Relaxed structures: MoSn2S2Se4

Hydrostatic pressure was applied to MoSn2S2Se4. The atoms and the lattice relaxed at each pressure.

MoSn2S2Se4 (P-3m1), at 1.5 GPa, relaxed in rev-vdW-DF2 (VASP):
{"group": "P-3m1", "cell": {"a": 3.629, "c": 17.481}, "sites": [["Mo", "1a", 0, 0, 0], ["S", "2d", "1/3", "2/3", 0.7644], ["Se", "2d", "1/3", "2/3", 0.0877], ["Se", "2d", "1/3", "2/3", 0.4173], ["Sn", "2c", 0, 0, 0.3221]]}

MoSn2S2Se4 (P-3m1), at 3 GPa, relaxed in rev-vdW-DF2 (VASP):
{"group": "P-3m1", "cell": {"a": 3.609, "c": 17.162}, "sites": [["Mo", "1a", 0, 0, 0], ["S", "2d", "1/3", "2/3", 0.7657], ["Se", "2d", "1/3", "2/3", 0.0895], ["Se", "2d", "1/3", "2/3", 0.4194], ["Sn", "2c", 0, 0, 0.3223]]}

MoSn2S2Se4 (P-3m1), at 4.5 GPa, relaxed in rev-vdW-DF2 (VASP):
{"group": "P-3m1", "cell": {"a": 3.591, "c": 16.92}, "sites": [["Mo", "1a", 0, 0, 0], ["S", "2d", "1/3", "2/3", 0.7668], ["Se", "2d", "1/3", "2/3", 0.0909], ["Se", "2d", "1/3", "2/3", 0.421], ["Sn", "2c", 0, 0, 0.3225]]}
